Orthorhombic W3VS6Se2 from first principles

This crystal was built from W3MoS6Se2 (Imm2; itself made from WS2 by substitution) by replacing Mo by V.

How was it computed?
PBE+D3(BJ): plane-wave DFT (VASP), gave the structure

Computing times, on virtual CPUs of a shared server
Method | k-points | One run
PBE+D3(BJ) (VASP) | 9×9×9 | 3.5 min on 8 CPUs
One run is the wall time to compute the 12-atom cell from scratch, at fixed geometry with those k-points, plus any analysis of its bands, orbitals and charges, which differs between methods.

The density of states is a broadened average over interpolated bands, and can be 20% or more from the value at the Fermi level itself. The orbitals' densities at the program's own Fermi level add up to more than the PBE+D3(BJ) density of states. Two such values in three are over 10% too low, and some by half. The formation energy's elemental references include the S8 molecule.

Where are the atoms?
data_W3VS6Se2
_symmetry_space_group_name_H-M 'Imm2'
_symmetry_Int_Tables_number 44
_cell_length_a 3.185
_cell_length_b 24.211
_cell_length_c 5.513
_cell_angle_alpha 90
_cell_angle_beta 90
_cell_angle_gamma 90
loop_
_atom_site_label
_atom_site_fract_x
_atom_site_fract_y
_atom_site_fract_z
S1 0 0.4376 0.342
S2 0 0.3136 0.6646
S3 0 0.062 0.328
Se1 0 0.1781 0.6648
V1 0.5 0 0.1729
W1 0 0 0.6651
W2 0 0.25 0.3315

What does the calculation predict?
Property | PBE+D3(BJ)
Formation energy (eV/atom) | −0.856
Volume per atom (Å³) | 17.71
Density of states within 0.4 eV of E_F (states/eV per atom) | 0.25

It has no band gap in PBE+D3(BJ), and the states at the Fermi level are mainly V d and W d. The tight-binding model GFN1-xTB disagrees on the density of states within 0.4 eV of E_F, giving 0.46 states/eV per atom.